Relaxed structures: HfO2

Films of HfO2 with (100) faces were cut to different thicknesses. Each has the bulk's composition, and bare surfaces. The in-plane lattice was held at the bulk's, and all atoms relaxed.

HfO2 (Pmn21), relaxed in HSE06 (VASP):
{"group": "Pmn2_1", "cell": {"a": 3.404, "b": 5.124, "c": 3.766}, "sites": [["Hf", "2a", 0, 0.2377, 0.0003], ["O", "2a", 0, 0.0541, 0.5062], ["O", "2a", 0, 0.5682, 0.654]]}

HfO2 (Pmn21), relaxed in r2SCAN (VASP):
{"group": "Pmn2_1", "cell": {"a": 3.408, "b": 5.135, "c": 3.77}, "sites": [["Hf", "2a", 0, 0.2379, 0], ["O", "2a", 0, 0.0551, 0.5063], ["O", "2a", 0, 0.5686, 0.6541]]}

The (100) surface of HfO2 (Pmn21), 3.4 Å film, relaxed in HSE06 (VASP):
6
Lattice="5.1245 0 0 0 3.7657 0 0 0 14.7024" pbc="T T F"
O 0.375 1.612 6.426
O 2.902 2.853 6.371
Hf 1.227 3.671 7.044
Hf 3.898 1.788 7.659
O 2.222 0.97 8.331
O 4.749 3.495 8.276

The (100) surface of HfO2 (Pmn21), 3.4 Å film, relaxed in PBEsol (VASP):
6
Lattice="5.1085 0 0 0 3.7774 0 0 0 14.7024" pbc="T T F"
O 0.379 1.625 6.422
O 2.889 2.848 6.36
Hf 1.221 3.688 7.043
Hf 3.888 1.8 7.659
O 2.22 0.959 8.343
O 4.73 3.514 8.281

The (100) surface of HfO2 (Pmn21), 3.4 Å film, relaxed in r2SCAN (VASP):
6
Lattice="5.1349 0 0 0 3.7703 0 0 0 14.7024" pbc="T T F"
O 0.381 1.596 6.416
O 2.919 2.885 6.37
Hf 1.23 3.666 7.057
Hf 3.905 1.78 7.646
O 2.216 0.999 8.332
O 4.754 3.481 8.287

The (100) surface of HfO2 (Pmn21), 5.1 Å film, relaxed in HSE06 (VASP):
9
Lattice="5.1245 0 0 0 3.7657 0 0 0 16.4048" pbc="T T F"
O 0.392 1.751 6.285
O 2.922 2.737 6.622
Hf 1.164 3.642 6.616
O 2.082 0.752 8.202
Hf 3.787 1.87 8.202
O 4.939 3.642 8.202
O 2.922 2.737 9.782
Hf 1.164 3.642 9.789
O 0.392 1.751 10.12

The (100) surface of HfO2 (Pmn21), 5.1 Å film, relaxed in PBEsol (VASP):
9
Lattice="5.1085 0 0 0 3.7774 0 0 0 16.4048" pbc="T T F"
O 0.358 1.776 6.363
O 2.906 2.722 6.613
Hf 1.167 3.661 6.627
O 2.107 0.734 8.202
Hf 3.818 1.867 8.202
O 4.914 3.675 8.202
O 2.906 2.722 9.792
Hf 1.167 3.661 9.777
O 0.358 1.776 10.041

The (100) surface of HfO2 (Pmn21), 5.1 Å film, relaxed in r2SCAN (VASP):
9
Lattice="5.1349 0 0 0 3.7703 0 0 0 16.4048" pbc="T T F"
O 0.383 1.759 6.304
O 2.926 2.733 6.617
Hf 1.169 3.65 6.616
O 2.095 0.75 8.202
Hf 3.807 1.867 8.202
O 4.946 3.652 8.202
O 2.926 2.733 9.788
Hf 1.169 3.65 9.788
O 0.383 1.759 10.101

The (100) surface of HfO2 (Pmn21), 6.8 Å film, relaxed in HSE06 (VASP):
12
Lattice="5.1245 0 0 0 3.7657 0 0 0 18.1072" pbc="T T F"
O 2.402 2.441 6.332
O 5.115 1.909 6.393
Hf 0.903 0.044 6.713
Hf 3.572 1.952 7.798
O 4.511 0.043 8.004
O 2.001 0.469 8.273
O 3.124 2.352 9.834
O 0.613 1.925 10.103
Hf 1.552 0.069 10.309
Hf 4.222 1.927 11.394
O 0.01 0.026 11.715
O 2.722 0.558 11.776

The (100) surface of HfO2 (Pmn21), 6.8 Å film, relaxed in PBEsol (VASP):
12
Lattice="5.1085 0 0 0 3.7774 0 0 0 18.1072" pbc="T T F"
O 2.453 2.466 6.343
O 0.039 1.905 6.41
Hf 0.938 0.037 6.726
Hf 3.604 1.947 7.82
O 4.544 0.031 8.043
O 2.032 0.493 8.28
O 3.076 2.381 9.827
O 0.564 1.919 10.064
Hf 1.504 0.059 10.287
Hf 4.171 1.926 11.381
O 5.069 0.016 11.697
O 2.655 0.578 11.764

The (100) surface of HfO2 (Pmn21), 6.8 Å film, relaxed in r2SCAN (VASP):
12
Lattice="5.1349 0 0 0 3.7703 0 0 0 18.1072" pbc="T T F"
O 2.455 2.46 6.34
O 0.028 1.902 6.4
Hf 0.935 0.037 6.718
Hf 3.613 1.947 7.814
O 4.558 0.034 8.031
O 2.029 0.486 8.276
O 3.105 2.371 9.831
O 0.577 1.919 10.076
Hf 1.522 0.062 10.293
Hf 4.2 1.922 11.389
O 5.107 0.017 11.708
O 2.68 0.575 11.767

The (100) surface of HfO2 (Pmn21), 8.5 Å film, relaxed in PBEsol (VASP):
15
Lattice="5.1085 0 0 0 3.7774 0 0 0 19.8096" pbc="T T F"
O 0.33 1.839 6.481
O 2.851 2.647 6.53
Hf 1.187 3.719 6.696
Hf 3.873 1.889 8.105
O 4.864 3.751 8.196
O 2.2 0.629 8.266
O 0.27 1.856 9.905
O 2.948 2.52 9.905
Hf 1.2 3.705 9.905
O 2.2 0.629 11.544
O 4.864 3.751 11.613
Hf 3.873 1.889 11.704
Hf 1.187 3.719 13.113
O 0.33 1.839 13.328
O 2.851 2.647 13.279
